Crystal record: Pd4Au4Bi (I4/mmm)

The starting structure is a calculated one from the Alexandria database (agm006051537).

Structure relaxed by r2SCAN in our DFT code. Also run on that structure: the hybrid HSE06 (our DFT code). Relaxed separately: PBEsol (our DFT code) and the machine-learned potential PET-OMAD-S.

Computing times, on virtual CPUs of a shared AMD EPYC server
Method | k-points | One run
r2SCAN (our DFT code) | 8×8×8 | 90 s on 1 CPU
r2SCAN (VASP) | 8×8×8 | not given
PBEsol (our DFT code) | 8×8×8 | 51 s on 1 CPU
v2-sregTM (VASP) | 8×8×8 | not given
r2SCAN+SOC (our DFT code) | 8×8×8 | 51 s on 4 CPUs
HSE06 (our DFT code) | 8×8×8 | 48 s on 16 CPUs
PET-OMAD-S | n/a | under 1 s on 1 CPU
One run is the wall time to compute the 9-atom cell from scratch, at fixed geometry with those k-points, plus any analysis of its bands, orbitals and charges, which differs between methods.

HSE06 tends to make a metal's bands too wide and its moments too large, so a GGA is often nearer to measurement. The density of states is a broadened average over interpolated bands, and can be 20% or more from the value at the Fermi level itself.

{"space_group": "I4/mmm (No. 139)", "abc_angstrom": [8.763, 8.763, 4.021], "angles": [90, 90, 90], "sites": [["Pd", "8h", 0.3315, 0.3315, 0], ["Au", "8i", 0, 0.3359, 0], ["Bi", "2a", 0, 0, 0]]}

At 0 K, PBEsol finds no imaginary vibration at the zone centre.

Property | Method and value
Formation energy (eV/atom) | r2SCAN gives −0.124, PBEsol gives −0.125, PET-OMAD-S gives −0.127
Volume per atom (Å³) | r2SCAN gives 17.15, PBEsol gives 16.68, PET-OMAD-S gives 16.62
Bulk modulus (GPa) | PBEsol gives 166, PET-OMAD-S gives 158
Density of states at E_F (states/eV per atom) | r2SCAN gives 0.36, HSE06 gives 0.28, PBEsol gives 0.36
Shear modulus (GPa) | PBEsol gives 34, PET-OMAD-S gives 35
Debye temperature from elasticity (K) | PBEsol gives 194, PET-OMAD-S gives 197
Highest phonon at Γ (cm⁻¹) | PBEsol gives 156, PET-OMAD-S gives 154

It has no band gap in r2SCAN. It has none in HSE06 either.